Relaxed structures: Fe2CoNi

In Fe2CoNi, every Ni atom was replaced by Mn or Pd. Each began in the structure of Fe2CoNi, and the atoms and the lattice relaxed within its symmetry.

Fe2CoMn (P4/mmm), spin-polarized, relaxed in PBEsol (doubtful):
{"group": "P4/mmm", "cell": {"a": 2.451, "c": 20.877}, "sites": [["Co", "1d", 0.5, 0.5, 0.5], ["Co", "2h", 0.5, 0.5, 0.3313], ["Fe", "2g", 0, 0, 0.083], ["Fe", "2g", 0, 0, 0.2486], ["Fe", "2g", 0, 0, 0.4156], ["Mn", "1c", 0.5, 0.5, 0], ["Mn", "2h", 0.5, 0.5, 0.165]]}

Fe2CoPd (P4/mmm), held on the lattice of Fe2CoNi, spin-polarized, relaxed in PBEsol:
{"group": "P4/mmm", "cell": {"a": 2.48, "c": 21.03}, "sites": [["Co", "1d", 0.5, 0.5, 0.5], ["Co", "2h", 0.5, 0.5, 0.3488], ["Fe", "2g", 0, 0, 0.0902], ["Fe", "2g", 0, 0, 0.2709], ["Fe", "2g", 0, 0, 0.4241], ["Pd", "1c", 0.5, 0.5, 0], ["Pd", "2h", 0.5, 0.5, 0.1805]]}
